Monoclinic BaSrPt2Ga3 from first principles

This crystal was derived from Sr2Pt2Al3 (C2/m) by replacing 50% of the Sr by Ba in an ordered pattern, then replacing Al by Ga.

How was it computed?
The geometry is from r2SCAN (our DFT code, 500 eV cutoff) under symmetry constraints. Single-point runs followed with the hybrid HSE06 (our DFT code). Values from PBEsol (our DFT code) and the machine-learned potential PET-OMat-S follow a separate relaxation.

Computing times, on virtual CPUs of a shared AMD EPYC server
Method | k-points | One run
r2SCAN (our DFT code) | 9×9×5 | 3.2 min on 1 CPU
r2SCAN (GPAW) | 9×9×5 | not given
PBEsol (our DFT code) | 9×9×5 | 97 s on 1 CPU
HSE06 (our DFT code) | 7×7×4 | 2.3 min on 4 CPUs
HSEsol (our DFT code) | 7×7×4 | 2.1 min on 4 CPUs
PET-OMat-S | n/a | under 1 s on 1 CPU
One run is the wall time to compute the 7-atom cell from scratch, at fixed geometry with those k-points, plus any analysis of its bands, orbitals and charges, which differs between methods.

HSE06 tends to make a metal's bands too wide and its moments too large, so a GGA is often nearer to measurement. The density of states is a broadened average over interpolated bands, and can be 20% or more from the value at the Fermi level itself.

Where are the atoms?
{"space_group": "Cm (No. 8)", "abc_angstrom": [11.623, 4.174, 7.698], "angles": [90, 121.21, 90], "sites": [["Ga", "2a", 0.0004, 0, 0.9973], ["Ga", "2a", 0.1548, 0, 0.44], ["Ga", "2a", 0.844, 0, 0.5674], ["Ba", "2a", 0.363, 0, 0.2394], ["Sr", "2a", 0.6357, 0, 0.7578], ["Pt", "2a", 0.3737, 0, 0.7933], ["Pt", "2a", 0.6282, 0, 0.2047]]}

What is known of its stability?
At 0 K, PET-OMat-S finds no imaginary vibration in a supercell of 56 atoms.

What does the calculation predict?
Property | Method and value
Formation energy (eV/atom) | r2SCAN gives −0.788, PBEsol gives −0.726, PET-OMat-S gives −0.704
Volume per atom (Å³) | r2SCAN gives 22.82, PBEsol gives 22.18, PET-OMat-S gives 23.54
Bulk modulus (GPa) | PET-OMat-S gives 63
Density of states at E_F (states/eV per atom) | r2SCAN gives 0.44, HSE06 gives 0.36, PBEsol gives 0.47

It has no band gap in r2SCAN. It has none in HSE06 or HSEsol either.